Relaxed structures: HfZrAg2

Films of HfZrAg2 with (110) faces were cut to different thicknesses. Each has the bulk's composition, and bare surfaces. The in-plane lattice was held at the bulk's, and all atoms relaxed.

The (110) surface of HfZrAg2 (P4mm), 4.8 Å film, relaxed in r2SCAN:
8
Lattice="6.5848 0 0 0 4.8868 0 0 0 15.4206" pbc="T T F"
Ag 1.583 0 6.319
Ag 3.066 2.443 6.412
Zr 4.651 0 6.644
Hf 0.087 2.443 6.724
Hf 0.087 0 8.697
Zr 4.651 2.443 8.776
Ag 3.066 0 9.009
Ag 1.583 2.443 9.101

The (110) surface of HfZrAg2 (P4mm), 4.8 Å film, relaxed in PBEsol:
8
Lattice="6.5188 0 0 0 4.8413 0 0 0 15.4206" pbc="T T F"
Ag 1.567 0 6.356
Ag 3.043 2.421 6.444
Zr 4.607 0 6.641
Hf 0.075 2.421 6.715
Hf 0.075 0 8.706
Zr 4.607 2.421 8.78
Ag 3.043 0 8.977
Ag 1.567 2.421 9.065

The (110) surface of HfZrAg2 (P4mm), 7.3 Å film, relaxed in r2SCAN:
12
Lattice="6.5848 0 0 0 4.8868 0 0 0 17.8413" pbc="T T F"
Ag 1.535 0 6.419
Ag 3.114 2.443 6.427
Zr 4.674 0 6.582
Hf 0.071 2.443 6.661
Hf 0.003 0 8.921
Ag 3.043 0 8.921
Ag 1.654 2.443 8.921
Zr 4.672 2.443 8.921
Hf 0.071 2.443 11.18
Zr 4.674 0 11.259
Ag 1.535 0 11.422
Ag 3.114 2.443 11.415

The (110) surface of HfZrAg2 (P4mm), 7.3 Å film, relaxed in PBEsol:
12
Lattice="6.5188 0 0 0 4.8413 0 0 0 17.8413" pbc="T T F"
Ag 1.527 0 6.456
Ag 3.086 2.421 6.458
Zr 4.63 0 6.599
Hf 0.059 2.421 6.664
Hf 0.002 0 8.921
Ag 3.022 0 8.921
Ag 1.627 2.421 8.921
Zr 4.623 2.421 8.921
Zr 4.63 0 11.242
Hf 0.059 2.421 11.177
Ag 1.527 0 11.385
Ag 3.086 2.421 11.384

The (110) surface of HfZrAg2 (P4mm), 9.7 Å film, relaxed in r2SCAN:
16
Lattice="6.5848 0 0 0 4.8868 0 0 0 20.2619" pbc="T T F"
Ag 1.528 0 6.394
Ag 3.104 2.443 6.452
Zr 4.659 0 6.561
Hf 0.093 2.443 6.66
Ag 3.075 0 8.873
Hf 6.574 0 8.867
Zr 4.714 2.443 8.889
Ag 1.611 2.443 8.986
Ag 1.611 0 11.276
Zr 4.714 0 11.373
Ag 3.075 2.443 11.388
Hf 6.574 2.443 11.395
Hf 0.093 0 13.602
Zr 4.659 2.443 13.701
Ag 3.104 0 13.81
Ag 1.528 2.443 13.868

The (110) surface of HfZrAg2 (P4mm), 9.7 Å film, relaxed in PBEsol:
16
Lattice="6.5188 0 0 0 4.8413 0 0 0 20.2619" pbc="T T F"
Ag 1.52 0 6.439
Ag 3.076 2.421 6.494
Zr 4.613 0 6.587
Hf 0.078 2.421 6.674
Ag 3.053 0 8.892
Hf 6.508 0 8.876
Zr 4.665 2.421 8.901
Ag 1.59 2.421 8.99
Ag 1.59 0 11.272
Zr 4.665 0 11.361
Ag 3.053 2.421 11.37
Hf 6.508 2.421 11.386
Hf 0.078 0 13.587
Zr 4.613 2.421 13.675
Ag 3.076 0 13.768
Ag 1.52 2.421 13.823

The (110) surface of HfZrAg2 (P4mm), 12.1 Å film, relaxed in r2SCAN:
20
Lattice="6.5848 0 0 0 4.8868 0 0 0 22.6825" pbc="T T F"
Ag 1.535 0 6.397
Ag 3.108 2.443 6.423
Zr 4.665 0 6.561
Hf 0.086 2.443 6.638
Hf 0.002 0 8.877
Ag 3.062 0 8.897
Zr 4.7 2.443 8.874
Ag 1.615 2.443 8.952
Ag 1.581 0 11.341
Zr 4.709 0 11.341
Hf 0 2.443 11.341
Ag 3.098 2.443 11.341
Ag 1.615 2.443 13.73
Hf 0.002 0 13.806
Ag 3.062 0 13.786
Zr 4.7 2.443 13.808
Hf 0.086 2.443 16.045
Zr 4.665 0 16.122
Ag 1.535 0 16.285
Ag 3.108 2.443 16.259

The (110) surface of HfZrAg2 (P4mm), 12.1 Å film, relaxed in PBEsol:
20
Lattice="6.5188 0 0 0 4.8413 0 0 0 22.6825" pbc="T T F"
Ag 1.524 0 6.456
Ag 3.081 2.421 6.478
Zr 4.623 0 6.596
Hf 0.07 2.421 6.663
Hf 0.001 0 8.9
Ag 3.041 0 8.921
Zr 4.649 2.421 8.899
Ag 1.594 2.421 8.968
Ag 1.568 0 11.341
Zr 4.662 0 11.341
Ag 3.069 2.421 11.341
Hf 6.518 2.421 11.341
Ag 1.594 2.421 13.715
Hf 0.001 0 13.782
Ag 3.041 0 13.762
Zr 4.649 2.421 13.783
Hf 0.07 2.421 16.02
Zr 4.623 0 16.087
Ag 1.524 0 16.227
Ag 3.081 2.421 16.204
